Relaxed structures: Bi3SbTe6

In Bi3SbTe6, every Bi atom was replaced by Sc, Ga or In. Each began in the structure of Bi3SbTe6, and the atoms and the lattice relaxed within its symmetry.

Bi3SbTe6 (R3m), relaxed in vdW-DF-cx (SIESTA):
{"group": "R3m", "cell": {"a": 4.405, "c": 61.278}, "sites": [["Bi", "3a", 0, 0, 0.1997], ["Bi", "3a", 0, 0, 0.3012], ["Bi", "3a", 0, 0, 0.7994], ["Sb", "3a", 0, 0, 0.6999], ["Te", "3a", 0, 0, 0.0013], ["Te", "3a", 0, 0, 0.1041], ["Te", "3a", 0, 0, 0.3941], ["Te", "3a", 0, 0, 0.4995], ["Te", "3a", 0, 0, 0.6059], ["Te", "3a", 0, 0, 0.8949]]}

Sc3SbTe6 (R3m), relaxed in r2SCAN+D3(BJ) (VASP):
{"group": "R3m", "cell": {"a": 4.16, "c": 61.299}, "sites": [["Sb", "3a", 0, 0, 0.6983], ["Sc", "3a", 0, 0, 0.198], ["Sc", "3a", 0, 0, 0.3006], ["Sc", "3a", 0, 0, 0.8031], ["Te", "3a", 0, 0, 0.1115], ["Te", "3a", 0, 0, 0.3928], ["Te", "3a", 0, 0, 0.5002], ["Te", "3a", 0, 0, 0.6091], ["Te", "3a", 0, 0, 0.8891], ["Te", "3a", 0, 0, 0.9973]]}

Sc3SbTe6 (R3m), relaxed in rev-vdW-DF2 (VASP):
{"group": "R3m", "cell": {"a": 4.153, "c": 60.971}, "sites": [["Sb", "3a", 0, 0, 0.6987], ["Sc", "3a", 0, 0, 0.1979], ["Sc", "3a", 0, 0, 0.3003], ["Sc", "3a", 0, 0, 0.8031], ["Te", "3a", 0, 0, 0.111], ["Te", "3a", 0, 0, 0.394], ["Te", "3a", 0, 0, 0.5001], ["Te", "3a", 0, 0, 0.6084], ["Te", "3a", 0, 0, 0.8895], ["Te", "3a", 0, 0, 0.997]]}

Sc3SbTe6 (R3m), relaxed in vdW-DF-cx (SIESTA):
{"group": "R3m", "cell": {"a": 4.149, "c": 61.049}, "sites": [["Sb", "3a", 0, 0, 0.3013], ["Sc", "3a", 0, 0, 0.1969], ["Sc", "3a", 0, 0, 0.7], ["Sc", "3a", 0, 0, 0.8019], ["Te", "3a", 0, 0, 0.0032], ["Te", "3a", 0, 0, 0.1103], ["Te", "3a", 0, 0, 0.3919], ["Te", "3a", 0, 0, 0.4998], ["Te", "3a", 0, 0, 0.6058], ["Te", "3a", 0, 0, 0.889]]}

Ga3SbTe6 (R3m), unstable to distortion according to a learned potential, relaxed in r2SCAN+D3(BJ) (VASP):
{"group": "R3m", "cell": {"a": 4.065, "c": 59.105}, "sites": [["Ga", "3a", 0, 0, 0.1974], ["Ga", "3a", 0, 0, 0.7014], ["Ga", "3a", 0, 0, 0.8016], ["Sb", "3a", 0, 0, 0.3014], ["Te", "3a", 0, 0, 0.0027], ["Te", "3a", 0, 0, 0.1118], ["Te", "3a", 0, 0, 0.3911], ["Te", "3a", 0, 0, 0.5002], ["Te", "3a", 0, 0, 0.6043], ["Te", "3a", 0, 0, 0.888]]}

Ga3SbTe6 (R3m), unstable to distortion according to a learned potential, relaxed in rev-vdW-DF2 (VASP):
{"group": "R3m", "cell": {"a": 4.128, "c": 57.332}, "sites": [["Ga", "3a", 0, 0, 0.1996], ["Ga", "3a", 0, 0, 0.2969], ["Ga", "3a", 0, 0, 0.8026], ["Sb", "3a", 0, 0, 0.6989], ["Te", "3a", 0, 0, 0.1107], ["Te", "3a", 0, 0, 0.3973], ["Te", "3a", 0, 0, 0.5007], ["Te", "3a", 0, 0, 0.606], ["Te", "3a", 0, 0, 0.8908], ["Te", "3a", 0, 0, 0.9964]]}

Ga3SbTe6 (R3m), unstable to distortion according to a learned potential, relaxed in vdW-DF-cx (SIESTA):
{"group": "R3m", "cell": {"a": 4.142, "c": 57.708}, "sites": [["Ga", "3a", 0, 0, 0.1996], ["Ga", "3a", 0, 0, 0.2971], ["Ga", "3a", 0, 0, 0.8025], ["Sb", "3a", 0, 0, 0.6989], ["Te", "3a", 0, 0, 0.1107], ["Te", "3a", 0, 0, 0.3971], ["Te", "3a", 0, 0, 0.5007], ["Te", "3a", 0, 0, 0.6062], ["Te", "3a", 0, 0, 0.8908], ["Te", "3a", 0, 0, 0.9965]]}

In3SbTe6 (R3m), relaxed in r2SCAN+D3(BJ) (VASP):
{"group": "R3m", "cell": {"a": 4.257, "c": 60.373}, "sites": [["In", "3a", 0, 0, 0.1993], ["In", "3a", 0, 0, 0.6997], ["In", "3a", 0, 0, 0.8011], ["Sb", "3a", 0, 0, 0.3009], ["Te", "3a", 0, 0, 0.0005], ["Te", "3a", 0, 0, 0.1099], ["Te", "3a", 0, 0, 0.3908], ["Te", "3a", 0, 0, 0.5007], ["Te", "3a", 0, 0, 0.606], ["Te", "3a", 0, 0, 0.8911]]}

In3SbTe6 (R3m), relaxed in rev-vdW-DF2 (VASP):
{"group": "R3m", "cell": {"a": 4.314, "c": 58.373}, "sites": [["In", "3a", 0, 0, 0.2002], ["In", "3a", 0, 0, 0.299], ["In", "3a", 0, 0, 0.8004], ["Sb", "3a", 0, 0, 0.6997], ["Te", "3a", 0, 0, 0.1071], ["Te", "3a", 0, 0, 0.3957], ["Te", "3a", 0, 0, 0.4999], ["Te", "3a", 0, 0, 0.6064], ["Te", "3a", 0, 0, 0.8928], ["Te", "3a", 0, 0, 0.9988]]}

In3SbTe6 (R3m), relaxed in vdW-DF-cx (SIESTA):
{"group": "R3m", "cell": {"a": 4.317, "c": 58.533}, "sites": [["In", "3a", 0, 0, 0.1995], ["In", "3a", 0, 0, 0.7009], ["In", "3a", 0, 0, 0.8], ["Sb", "3a", 0, 0, 0.3002], ["Te", "3a", 0, 0, 0.0013], ["Te", "3a", 0, 0, 0.1075], ["Te", "3a", 0, 0, 0.3935], ["Te", "3a", 0, 0, 0.5002], ["Te", "3a", 0, 0, 0.6042], ["Te", "3a", 0, 0, 0.8928]]}

In3SbTe6 (R3m), held on the lattice of Bi3SbTe6, relaxed in r2SCAN+D3(BJ) (VASP):
{"group": "R3m", "cell": {"a": 4.366, "c": 62.464}, "sites": [["In", "3a", 0, 0, 0.1999], ["In", "3a", 0, 0, 0.697], ["In", "3a", 0, 0, 0.8033], ["Sb", "3a", 0, 0, 0.3008], ["Te", "3a", 0, 0, 0.1136], ["Te", "3a", 0, 0, 0.3867], ["Te", "3a", 0, 0, 0.5021], ["Te", "3a", 0, 0, 0.6076], ["Te", "3a", 0, 0, 0.8901], ["Te", "3a", 0, 0, 0.9989]]}

In3SbTe6 (R3m), held on the lattice of Bi3SbTe6, relaxed in rev-vdW-DF2 (VASP):
{"group": "R3m", "cell": {"a": 4.398, "c": 61.299}, "sites": [["In", "3a", 0, 0, 0.197], ["In", "3a", 0, 0, 0.3024], ["In", "3a", 0, 0, 0.7991], ["Sb", "3a", 0, 0, 0.7006], ["Te", "3a", 0, 0, 0.0016], ["Te", "3a", 0, 0, 0.1075], ["Te", "3a", 0, 0, 0.3949], ["Te", "3a", 0, 0, 0.4973], ["Te", "3a", 0, 0, 0.6118], ["Te", "3a", 0, 0, 0.8877]]}

In3SbTe6 (R3m), held on the lattice of Bi3SbTe6, relaxed in vdW-DF-cx (SIESTA):
{"group": "R3m", "cell": {"a": 4.405, "c": 61.247}, "sites": [["In", "3a", 0, 0, 0.1971], ["In", "3a", 0, 0, 0.3024], ["In", "3a", 0, 0, 0.7993], ["Sb", "3a", 0, 0, 0.7005], ["Te", "3a", 0, 0, 0.0013], ["Te", "3a", 0, 0, 0.1078], ["Te", "3a", 0, 0, 0.3949], ["Te", "3a", 0, 0, 0.4974], ["Te", "3a", 0, 0, 0.6116], ["Te", "3a", 0, 0, 0.8878]]}
